MnSiO3 (R-3)

MnSiO3 was modelled from MnGeO3 (R-3) by replacing Ge by Si.

We optimised the atoms and lattice with plane-wave r2SCAN in VASP, keeping the symmetry. We then ran the hybrid HSE06 (VASP) and LDA+U (Quantum ESPRESSO; U = 4.5 eV on Mn 3d with ortho-atomic projectors) on the result. For comparison we relaxed it with PBEsol (VASP).

Computing times, on virtual CPUs of a shared Intel Xeon server
Method | k-points | One run
r2SCAN (VASP) | 6×6×6 | not given
r2SCAN (GPAW) | 6×6×6 | 11 min on 8 CPUs
PBEsol (VASP) | 6×6×6 | not given
LDA+U (Quantum ESPRESSO) | 6×6×6 | not given
MS2 (VASP) | 6×6×6 | not given
HSE06 (VASP) | 3×3×3 | not given
One run is the wall time to compute the 10-atom cell from scratch, at fixed geometry with those k-points, plus any analysis of its bands, orbitals and charges, which differs between methods.

The formation energy's elemental references include antiferromagnetic fcc Mn. Bulk MnSiO3 was computed with one antiparallel order, which can lower its symmetry. At its relaxed geometry under PBEsol, the parallel order ends about 180 meV per magnetic atom higher, and no other order was tried.

{"space_group": "R-3 (No. 148, hexagonal axes)", "abc_angstrom": [4.781, 4.781, 14.339], "angles": [90, 90, 120], "sites": [["O", "18f", 0.3408, 0.0516, 0.0972], ["Mn", "6c", 0, 0, 0.3628], ["Si", "6c", 0, 0, 0.1606]]}

Mn has 6 O at 2.07 to 2.33 Å; Si has 6 O at 1.77 to 1.82 Å.

At 0 K, PBEsol finds no imaginary vibration at the zone centre.

Property | Method and value
Band gap (eV) | r2SCAN gives 3.59, HSE06 gives 5.28, PBEsol gives 2.18, LDA+U gives 3.91
Formation energy (eV/atom) | r2SCAN gives −2.543, PBEsol gives −2.226
Volume per atom (Å³) | r2SCAN gives 9.46, PBEsol gives 9.41
Harmonic-mean electron mass (m_e) | LDA+U gives 0.396
Highest TO phonon at Γ (cm⁻¹) | PBEsol gives 761

In r2SCAN the gap is direct; the valence edge is mainly Mn d and O p; the conduction edge is mainly Mn d.